Computed properties of MoNi4Pd2Zn (P-4m2)

MoNi4Pd2Zn was built from MoPd6Zn (P4/mmm) by replacing 66.7% of the Pd by Ni in an ordered pattern.

We optimised the atoms and lattice with plane-wave r2SCAN in VASP, keeping the symmetry. We then ran the hybrid HSE06 (VASP) on the result. For comparison we relaxed it with PBEsol (VASP) and the machine-learned potential MACE-MPA-0.

Computing times, on virtual CPUs of a shared Intel Xeon server
Method | k-points | One run
r2SCAN (VASP) | 10×10×5 | 3 min on 4 CPUs
PBEsol (VASP) | 10×10×5 | 2 min on 1 CPU
MGGAC (VASP) | 10×10×5 | 5.7 min on 2 CPUs
LAK (VASP) | 10×10×5 | 7.4 min on 2 CPUs
HSE06 (VASP) | 8×8×4 | 15 min on 16 CPUs
MACE-MPA-0 | n/a | under 1 s on 1 CPU
One run is the wall time to compute the 8-atom cell from scratch, at fixed geometry with those k-points, plus any analysis of its bands, orbitals and charges, which differs between methods. HSE06 (VASP) takes its exact exchange from every second k-point along each axis.

The properties listed below are for a state with no moment on Ni. HSE06 tends to make a metal's bands too wide and its moments too large, so a GGA is often nearer to measurement. The density of states is a broadened average over interpolated bands, and can be 20% or more from the value at the Fermi level itself.

The crystal is tetragonal (P-4m2). Its primitive cell in fractional coordinates:
a, b, c = 3.669, 3.669, 7.414 Å; α, β, γ = 90°, 90°, 90°
Zn 0 0 0.5
Mo 0 0 0
Ni 0.5 0.5 0
Ni 0.5 0.5 0.5
Ni 0.5 0 0.758
Ni 0 0.5 0.242
Pd 0.5 0 0.2532
Pd 0 0.5 0.7468

Property | Method and value
Formation energy (eV/atom) | r2SCAN gives −0.108, PBEsol gives −0.158, MACE-MPA-0 gives −0.126
Volume per atom (Å³) | r2SCAN gives 12.48, PBEsol gives 12.28, MACE-MPA-0 gives 12.88
Bulk modulus (GPa) | MACE-MPA-0 gives 177
Density of states at E_F (states/eV per atom) | r2SCAN gives 0.43, HSE06 gives 0.19, PBEsol gives 0.46

It has no band gap in r2SCAN, and the states at the Fermi level are mainly Ni d and Mo d. It has none in HSE06 either. r2SCAN in the program GPAW has no result, as it didn't converge within the allowed steps.

At 0 K, MACE-MPA-0 finds no imaginary vibration in a supercell of 32 atoms.